Computed properties of Sn3HgPb2S6 (P-31m)

This crystal was modelled from SnHgS2 (P-3m1) by replacing 66.7% of the Hg by Pb in an ordered pattern.

How was it computed?
We optimised the atoms and lattice with plane-wave r2SCAN in our DFT code, keeping the symmetry. For comparison we relaxed it with the hybrid HSE06 (our DFT code).

Computing times, on virtual CPUs of a shared AMD EPYC server
Method | k-points | One run
r2SCAN (our DFT code) | 6×6×4 | 67 s on 1 CPU
r2SCAN+rVV10 (our DFT code) | 6×6×4 | 31 s on 1 CPU
HSE06 (our DFT code) | 6×6×4 | 54 s on 8 CPUs
HISS+SOC (our DFT code) | 6×6×4 | 6.1 min on 16 CPUs
One run is the wall time to compute the 12-atom cell from scratch, at fixed geometry with those k-points, plus any analysis of its bands, orbitals and charges, which differs between methods.

The cell's proportions changed by 34% as it relaxed. A machine-learned potential finds that this structure, once disturbed, distorts and gains at least 42 meV per atom. The formation energy's elemental references include the S8 molecule. HSE06 tends to make a metal's bands too wide and its moments too large, so a GGA is often nearer to measurement. The density of states is a broadened average over interpolated bands, and can be 20% or more from the value at the Fermi level itself.

Where are the atoms?
The crystal is trigonal (P-31m). Its primitive cell in extended XYZ format, in Å:
12
Lattice="5.9955 -3.4615 0 0 -6.923 0 0 0 -7.2037" pbc="T T T"
S 5.962 -8.058 -5.355
S 2.032 -8.058 -5.355
S 3.997 -4.654 -5.355
S 2.032 -5.788 -1.849
S 3.997 -9.192 -1.849
S 5.962 -5.788 -1.849
Sn 0 0 -3.602
Sn 1.999 -3.462 -3.602
Sn 3.997 -6.923 -3.602
Pb 0 0 0
Pb 1.999 -3.462 0
Hg 3.997 -6.923 0

What does the calculation predict?
Formation energy (eV/atom): r2SCAN gives −0.377, HSE06 gives −0.292
Volume per atom (Å³): r2SCAN gives 24.92, HSE06 gives 24.90
Density of states within 0.4 eV of E_F (states/eV per atom): r2SCAN gives 0.22, HSE06 gives 0.13

It has no band gap in r2SCAN, and the states at the Fermi level are mainly S p and Hg s. It has none in HSE06 or HISS+SOC either. Local-orbital LDA in the program SIESTA disagrees on the formation energy, giving −0.518 eV/atom.

What is known of its stability?
At 0 K, r2SCAN finds it unstable, with imaginary vibration at the zone centre (down to 77i cm⁻¹), though local-orbital LDA in the program SIESTA finds no imaginary vibration at the zone centre.